Relaxed structures from a DFT study of interstitial Ti in BN (P63/mmc)

They can include metastable forms and reference structures, such as a clean host or a free molecule. Learned potentials proposed many of the starting structures, and made any amorphous part.

A periodic cell (B48N48Ti, net moment 2 μB), relaxed in DD-RSH-CAM:
97
Lattice="3.7508 -6.4965 6.5286 -7.5016 0 6.5286 -5.001 -8.662 0" pbc="T T T"
B -1.252 -5.053 1.637
B -5.002 -7.192 1.702
B -2.492 -7.217 1.694
N -2.502 -5.776 1.659
N -5.001 -5.745 1.712
B -3.756 -5.044 1.677
N -3.754 -3.604 1.663
N -1.251 -3.608 1.661
B -2.507 -2.889 1.69
B 0 -2.893 1.68
B -3.72 -9.394 1.82
N -6.255 -7.945 1.789
N -3.747 -7.948 1.787
N -2.519 -1.452 1.752
N 0.001 -1.442 1.782
B -1.279 -0.728 1.818
B -8.744 -7.936 4.844
B -0.012 -5.768 4.842
N 1.228 -5.038 4.774
B -4.995 -1.445 4.835
B -3.759 -12.263 4.855
N -5.007 -11.544 4.903
N -2.502 -11.548 4.881
B -7.502 -10.104 4.909
B -5.003 -10.103 4.931
B -2.5 -10.105 4.916
N -8.752 -9.381 4.868
N -6.252 -9.383 4.931
N -3.75 -9.384 4.934
N -1.25 -9.382 4.913
B -6.249 -7.939 4.922
B -3.751 -7.94 4.933
B -1.253 -7.938 4.903
N -7.497 -7.22 4.89
N -4.999 -7.22 4.935
N -2.502 -7.216 4.918
N -0.003 -7.214 4.86
B -7.5 -5.777 4.882
B -5.002 -5.778 4.914
B -2.506 -5.772 4.911
N -6.25 -5.06 4.893
N -3.754 -5.051 4.915
N -1.258 -5.048 4.891
B -6.256 -3.619 4.858
B -3.755 -3.608 4.903
B -1.256 -3.605 4.904
N -5.005 -2.885 4.874
N -2.505 -2.885 4.914
Ti -7.5 0.001 6.527
N -6.248 -12.272 8.14
B -7.497 -11.551 8.15
N -4.998 -10.105 8.139
B -6.247 -9.385 8.143
B -3.75 -9.378 8.14
N -6.251 -7.941 8.135
N -3.755 -7.936 8.119
B -5.003 -7.216 8.121
B -2.504 -7.217 8.132
N -7.503 -5.775 8.14
N -5.002 -5.772 8.119
N -2.501 -5.774 8.122
B -6.253 -5.052 8.138
B -3.749 -5.054 8.123
B -1.251 -5.052 8.145
B -3.758 -13.711 8.219
N -3.748 -12.271 8.18
B -4.998 -11.548 8.151
B -2.497 -11.538 8.196
N -7.495 -10.108 8.162
N -2.503 -10.096 8.161
B -8.741 -9.388 8.212
B -1.253 -9.379 8.172
N -8.75 -7.943 8.193
N -1.256 -7.937 8.164
B -7.5 -7.218 8.151
B -0.008 -7.22 8.21
N -0.001 -5.775 8.186
N -6.251 -3.608 8.173
N -3.746 -3.613 8.151
B -4.994 -2.893 8.199
N -9.981 -10.119 8.28
B -7.474 -14.428 11.236
B -5.033 -5.763 11.233
N -8.754 -13.715 11.271
N -6.234 -13.704 11.302
N -3.751 -9.411 11.342
N -5.007 -7.209 11.266
N -2.498 -7.211 11.265
B -8.753 -12.264 11.374
B -6.246 -12.268 11.364
N -4.999 -11.553 11.391
N -7.501 -11.548 11.393
B -7.501 -10.103 11.417
B -4.997 -10.112 11.377
N -6.251 -9.381 11.395
B -3.751 -7.965 11.352
B -6.261 -7.94 11.36

A periodic cell (B48N48Ti, charge -1, net moment 1 μB), relaxed in DD-RSH-CAM:
97
Lattice="3.7508 -6.4965 6.5286 -7.5016 0 6.5286 -5.001 -8.662 0" pbc="T T T"
N -2.502 -5.772 1.64
B -1.252 -5.051 1.619
N -3.757 -3.604 1.649
N -1.253 -3.609 1.64
B -3.729 -9.395 1.7
B -5.002 -7.192 1.704
B -2.5 -7.217 1.661
N -5.003 -5.741 1.708
B -3.757 -5.043 1.666
B -2.51 -2.885 1.666
B -0.001 -2.886 1.662
N -2.529 -1.457 1.708
B -1.271 -0.733 1.703
N -6.254 -7.937 1.762
N -3.748 -7.937 1.76
N 0.001 -1.446 1.762
N 1.218 -5.034 4.822
B -3.763 -12.267 4.873
N -5.011 -11.542 4.908
N -2.505 -11.546 4.895
B -7.505 -10.101 4.913
B -5.005 -10.102 4.923
B -2.503 -10.106 4.922
N -8.751 -9.381 4.891
N -6.253 -9.381 4.935
N -3.752 -9.382 4.941
N -1.251 -9.383 4.928
B -8.746 -7.933 4.867
B -6.25 -7.939 4.915
B -3.751 -7.94 4.93
B -1.251 -7.939 4.921
N -7.494 -7.217 4.898
N -4.999 -7.219 4.933
N -2.502 -7.216 4.927
N -0.004 -7.215 4.892
B -7.498 -5.777 4.888
B -5.001 -5.778 4.913
B -2.506 -5.772 4.917
B -0.009 -5.765 4.87
N -6.248 -5.06 4.898
N -3.754 -5.051 4.916
N -1.262 -5.048 4.9
B -6.254 -3.618 4.862
B -3.755 -3.606 4.906
B -1.257 -3.604 4.908
N -5.002 -2.888 4.882
N -2.505 -2.883 4.919
B -5.002 -1.443 4.858
Ti -7.499 0 6.527
N -6.248 -12.273 8.135
B -7.496 -11.552 8.146
B -4.997 -11.55 8.148
N -4.999 -10.106 8.138
B -6.247 -9.383 8.136
B -3.752 -9.379 8.141
N -6.251 -7.939 8.127
N -3.753 -7.937 8.121
B -7.503 -7.218 8.133
B -5.001 -7.216 8.124
B -2.504 -7.216 8.139
N -7.501 -5.774 8.126
N -5.002 -5.775 8.112
N -2.5 -5.774 8.119
B -3.749 -5.055 8.132
B -1.248 -5.055 8.141
B -6.25 -5.05 8.132
N -3.742 -3.616 8.146
B -3.751 -13.714 8.197
N -3.75 -12.269 8.172
B -2.499 -11.538 8.192
N -9.972 -10.123 8.231
N -7.49 -10.109 8.153
N -2.505 -10.096 8.156
B -8.743 -9.392 8.182
B -1.255 -9.38 8.166
N -8.749 -7.943 8.161
N -1.26 -7.939 8.156
B -0.008 -7.223 8.188
N -0.001 -5.776 8.163
N -6.248 -3.609 8.158
B -4.989 -2.89 8.181
N -8.754 -13.711 11.291
N -6.224 -13.699 11.347
N -3.75 -9.415 11.346
B -3.751 -7.964 11.349
N -5.005 -7.22 11.293
N -2.499 -7.22 11.292
B -7.481 -14.424 11.351
B -8.754 -12.271 11.392
B -6.243 -12.27 11.388
N -4.995 -11.552 11.405
N -7.501 -11.548 11.414
B -7.499 -10.106 11.435
B -4.996 -10.113 11.388
N -6.251 -9.384 11.414
B -6.253 -7.939 11.392
B -5.024 -5.762 11.354

A periodic cell (B48N48Ti, charge -2), relaxed in DD-RSH-CAM:
97
Lattice="3.7508 -6.4965 6.5286 -7.5016 0 6.5286 -5.001 -8.662 0" pbc="T T T"
B -3.724 -9.401 1.518
B -1.259 -5.051 1.631
B -4.997 -7.189 1.676
B -2.522 -7.227 1.67
N -2.506 -5.774 1.657
N -5.003 -5.732 1.731
B -3.758 -5.041 1.681
N -3.755 -3.598 1.661
N -1.254 -3.61 1.659
B -2.506 -2.879 1.685
B -0.002 -2.873 1.657
N -6.256 -7.937 1.825
N -3.761 -7.941 1.8
N -2.518 -1.45 1.754
N -0.007 -1.444 1.804
B -1.252 -0.726 1.856
B -0.004 -5.767 4.847
N 1.227 -5.04 4.772
B -6.254 -3.615 4.845
B -3.76 -12.271 4.857
N -5.01 -11.543 4.909
N -2.506 -11.549 4.884
B -7.514 -10.096 4.937
B -5.006 -10.1 4.927
B -2.502 -10.109 4.905
N -8.761 -9.377 4.918
N -3.752 -9.384 4.935
N -1.25 -9.384 4.912
B -8.748 -7.925 4.88
B -6.246 -7.938 4.923
B -3.749 -7.942 4.906
B -1.247 -7.938 4.901
N -7.487 -7.215 4.9
N -4.996 -7.218 4.933
N -2.499 -7.216 4.909
N -0.003 -7.215 4.869
B -7.494 -5.776 4.888
B -4.999 -5.777 4.913
B -2.503 -5.772 4.907
N -6.244 -5.058 4.895
N -3.751 -5.049 4.912
N -1.258 -5.046 4.895
B -3.759 -3.602 4.907
B -1.257 -3.602 4.908
N -5.005 -2.883 4.878
N -2.507 -2.881 4.928
B -5.023 -1.432 4.874
N -6.256 -9.381 4.957
Ti 3.677 -6.512 6.524
N -6.241 -12.276 8.149
N -4.996 -10.105 8.141
B -6.246 -9.387 8.146
B -3.75 -9.375 8.135
N -6.255 -7.941 8.125
N -3.757 -7.935 8.116
B -7.513 -7.221 8.135
B -5.006 -7.215 8.114
N -7.506 -5.775 8.125
N -5.004 -5.773 8.096
N -2.497 -5.776 8.127
B -3.746 -5.059 8.136
B -6.255 -5.046 8.117
N -6.248 -3.607 8.14
B -3.741 -13.717 8.213
N -3.745 -12.266 8.181
B -7.492 -11.557 8.16
B -4.991 -11.552 8.159
B -2.494 -11.533 8.208
N -9.96 -10.133 8.214
N -7.485 -10.114 8.17
N -2.504 -10.089 8.159
B -8.746 -9.399 8.189
B -1.252 -9.375 8.171
N -8.757 -7.945 8.165
N -1.256 -7.935 8.168
B -2.504 -7.216 8.156
B 0 -7.222 8.216
N 0.001 -5.776 8.194
B -1.245 -5.059 8.16
N -3.736 -3.622 8.156
B -4.984 -2.889 8.178
N -8.764 -13.719 11.249
N -5.01 -7.221 11.205
N -2.516 -7.217 11.239
B -5.006 -5.764 11.197
N -3.748 -9.412 11.298
B -3.745 -7.958 11.271
N -6.215 -13.693 11.378
B -8.756 -12.286 11.403
B -6.236 -12.275 11.398
N -7.5 -11.555 11.428
N -4.988 -11.549 11.397
B -7.498 -10.114 11.428
B -4.993 -10.112 11.362
N -6.25 -9.39 11.396
B -6.244 -7.939 11.373
B -7.48 -14.42 11.538

A periodic cell (B48N48Ti, charge +4), relaxed in DD-RSH-CAM:
97
Lattice="3.7508 -6.4965 6.5286 -7.5016 0 6.5286 -5.001 -8.662 0" pbc="T T T"
N -3.771 -7.949 1.542
B -2.46 -7.199 1.559
N -2.498 -5.776 1.597
B -1.238 -5.061 1.605
N -1.246 -3.61 1.63
B 0.004 -2.934 1.618
N -0.004 -1.42 1.608
N -6.231 -7.953 1.657
N -4.996 -5.764 1.748
B -3.733 -5.04 1.675
N -3.744 -3.608 1.675
B -2.501 -2.909 1.7
B -3.691 -9.404 1.767
B -4.979 -7.156 1.827
N -2.502 -1.446 1.781
B -1.296 -0.759 1.923
B -3.759 -12.243 4.843
N -6.25 -9.381 4.835
B -0.026 -5.777 4.821
N 1.246 -5.045 4.758
N -4.999 -11.544 4.867
N -2.499 -11.547 4.901
B -7.494 -10.113 4.902
B -4.998 -10.1 4.877
B -2.501 -10.093 4.897
N -8.752 -9.383 4.927
N -3.749 -9.381 4.861
N -1.25 -9.381 4.901
B -8.731 -7.942 4.871
B -6.246 -7.937 4.873
B -3.748 -7.937 4.885
B -1.264 -7.941 4.887
N -7.498 -7.217 4.862
N -4.998 -7.216 4.855
N -2.501 -7.217 4.884
N 0 -7.217 4.863
B -7.499 -5.774 4.857
B -4.994 -5.773 4.888
B -2.503 -5.775 4.894
N -6.249 -5.053 4.871
N -3.748 -5.052 4.905
N -1.249 -5.053 4.874
B -6.232 -3.627 4.855
B -3.739 -3.616 4.92
B -1.249 -3.609 4.885
N -4.999 -2.886 4.93
N -2.496 -2.887 4.907
B -4.962 -1.466 4.962
Ti 3.521 -6.526 6.528
B -6.245 -9.382 8.149
N -8.751 -7.939 8.111
B -7.49 -7.216 8.126
N -7.498 -5.774 8.128
B -3.796 -13.685 8.193
N -6.251 -12.269 8.163
N -3.748 -12.271 8.176
B -7.499 -11.545 8.165
B -5.01 -11.539 8.16
B -2.51 -11.531 8.227
N -9.991 -10.109 8.236
N -7.497 -10.103 8.157
N -4.997 -10.103 8.159
N -2.497 -10.104 8.2
B -8.727 -9.381 8.17
B -3.752 -9.382 8.178
B -1.25 -9.382 8.212
N -6.249 -7.939 8.155
N -3.75 -7.938 8.209
N -1.248 -7.938 8.214
B -5.002 -7.221 8.173
B -2.503 -7.216 8.189
B -0.023 -7.211 8.245
N -4.999 -5.774 8.212
N -2.5 -5.774 8.206
N 0 -5.772 8.191
B -6.248 -5.061 8.153
B -3.748 -5.051 8.179
B -1.261 -5.042 8.177
N -6.251 -3.607 8.151
N -3.749 -3.609 8.183
B -4.989 -2.903 8.192
B -5.048 -5.729 11.149
B -3.729 -8.001 11.202
B -7.448 -14.413 11.297
N -6.242 -13.71 11.346
B -5.013 -10.117 11.343
N -3.747 -9.392 11.297
B -6.246 -12.256 11.38
B -8.754 -12.224 11.449
N -7.504 -11.55 11.432
N -5.003 -11.545 11.378
B -7.513 -10.1 11.418
N -6.252 -9.38 11.39
B -6.299 -7.963 11.373
N -4.981 -7.204 11.381
N -8.758 -13.737 11.467
N -2.524 -7.21 11.507

A periodic cell (B48N48Ti), relaxed in DD-RSH-CAM:
97
Lattice="3.7508 -6.4965 6.5286 -7.5016 0 6.5286 -5.001 -8.662 0" pbc="T T T"
N -2.501 -5.773 1.649
B -1.25 -5.052 1.635
N -1.252 -3.609 1.65
B -3.723 -9.399 1.711
N -6.255 -7.936 1.748
N -3.747 -7.938 1.747
B -5.001 -7.187 1.714
B -2.49 -7.213 1.671
N -5.002 -5.746 1.69
B -3.753 -5.043 1.662
N -3.756 -3.605 1.651
B -2.509 -2.888 1.663
B 0.001 -2.898 1.671
N -2.525 -1.455 1.691
N 0.001 -1.448 1.749
B -1.276 -0.736 1.713
N 1.223 -5.036 4.837
B -3.762 -12.264 4.874
N -5.009 -11.543 4.898
N -2.504 -11.546 4.884
B -7.502 -10.104 4.904
B -5.004 -10.102 4.915
B -2.503 -10.103 4.906
N -8.751 -9.382 4.883
N -6.252 -9.382 4.917
N -3.752 -9.382 4.92
N -1.251 -9.382 4.907
B -8.744 -7.935 4.871
B -6.249 -7.94 4.912
B -3.752 -7.94 4.92
B -1.254 -7.939 4.904
N -7.495 -7.218 4.892
N -5 -7.219 4.918
N -2.502 -7.217 4.912
N -0.004 -7.216 4.883
B -7.498 -5.776 4.886
B -5.001 -5.777 4.906
B -2.505 -5.773 4.907
B -0.012 -5.767 4.872
N -6.249 -5.058 4.893
N -3.753 -5.052 4.907
N -1.26 -5.048 4.896
B -6.252 -3.619 4.869
B -3.752 -3.609 4.899
B -1.256 -3.605 4.901
N -5.002 -2.888 4.879
N -2.505 -2.884 4.907
B -4.992 -1.449 4.854
Ti -7.499 0.001 6.527
N -6.248 -12.272 8.147
N -5 -10.104 8.147
B -6.248 -9.384 8.147
B -3.752 -9.379 8.148
N -6.251 -7.94 8.141
N -3.754 -7.937 8.136
B -7.5 -7.218 8.149
B -5.002 -7.217 8.134
B -2.504 -7.217 8.142
N -7.502 -5.775 8.146
N -5.001 -5.774 8.134
N -2.5 -5.774 8.137
B -6.25 -5.053 8.148
B -3.749 -5.055 8.139
B -3.761 -13.707 8.2
N -3.75 -12.268 8.176
B -7.496 -11.552 8.152
B -5 -11.547 8.155
B -2.5 -11.537 8.185
N -9.976 -10.121 8.216
N -7.493 -10.108 8.158
N -2.504 -10.097 8.161
B -8.741 -9.39 8.18
B -1.254 -9.38 8.168
N -8.75 -7.942 8.17
N -1.258 -7.938 8.162
B -0.009 -7.221 8.184
N -0.001 -5.774 8.171
B -1.251 -5.052 8.151
N -6.249 -3.61 8.169
N -3.744 -3.614 8.155
B -4.99 -2.893 8.179
B -7.476 -14.421 11.341
N -8.754 -13.709 11.305
B -3.751 -7.97 11.34
N -5.006 -7.219 11.306
N -2.498 -7.22 11.306
B -5.03 -5.758 11.342
N -6.228 -13.701 11.363
B -8.754 -12.258 11.382
B -6.244 -12.268 11.391
N -4.997 -11.551 11.403
N -7.501 -11.548 11.404
B -7.503 -10.104 11.419
B -5 -10.114 11.391
N -6.252 -9.383 11.404
N -3.751 -9.411 11.363
B -6.263 -7.944 11.382
